Relaxed structures: ScNbSi4

Films of ScNbSi4 with (010) faces were cut to different thicknesses. Each has the bulk's composition, and bare surfaces. Indices refer to the conventional cell of the ordered crystal (Amm2). The in-plane lattice was held at the bulk's, and all atoms relaxed.

The (010) surface of ScNbSi4 (Amm2), 3.6 Å film, relaxed in PBE (VASP):
12
Lattice="14.3534 0 0 0 3.6283 0 0 0 14.819" pbc="T T F"
Si 13.992 1.814 5.906
Si 1.157 0 6.147
Si 10.327 0 6.417
Sc 8.232 1.814 6.536
Si 3.748 1.814 7.009
Nb 12.78 0 7.27
Nb 5.604 0 7.549
Si 10.925 1.814 7.81
Sc 1.055 1.814 8.283
Si 3.15 0 8.402
Si 8.333 0 8.672
Si 6.816 1.814 8.913

The (010) surface of ScNbSi4 (Amm2), 5.5 Å film, relaxed in PBE (VASP):
18
Lattice="14.3534 0 0 0 3.6283 0 0 0 16.638" pbc="T T F"
Si 13.201 1.814 6.319
Si 0.419 0 6.384
Sc 8.673 1.814 6.372
Si 10.86 0 6.527
Si 3.89 1.814 6.586
Nb 5.822 0 6.709
Si 3.726 0 8.319
Si 8.171 0 8.319
Nb 12.807 0 8.319
Sc 1.465 1.814 8.319
Si 6.51 1.814 8.319
Si 10.768 1.814 8.319
Nb 5.822 0 9.929
Si 10.86 0 10.111
Si 3.89 1.814 10.052
Si 0.419 0 10.254
Sc 8.673 1.814 10.266
Si 13.201 1.814 10.319

The (010) surface of ScNbSi4 (Amm2), 7.3 Å film, relaxed in PBE (VASP):
24
Lattice="14.3534 0 0 0 3.6283 0 0 0 18.457" pbc="T T F"
Si 0.197 0 6.15
Si 13.016 1.814 6.316
Si 3.956 1.814 6.472
Sc 8.744 1.814 6.533
Nb 5.863 0 6.725
Si 10.898 0 6.663
Sc 1.427 1.814 7.987
Si 3.692 0 8.14
Si 8.119 0 8.427
Nb 12.859 0 8.445
Si 6.525 1.814 8.367
Si 10.825 1.814 8.441
Si 0.942 0 10.03
Nb 5.682 0 10.012
Si 3.649 1.814 10.016
Si 13.702 1.814 10.09
Si 10.869 0 10.317
Sc 8.604 1.814 10.47
Nb 13.04 0 11.732
Si 3.721 0 11.794
Sc 1.567 1.814 11.924
Si 11.132 1.814 11.985
Si 5.84 1.814 12.141
Si 7.373 0 12.307
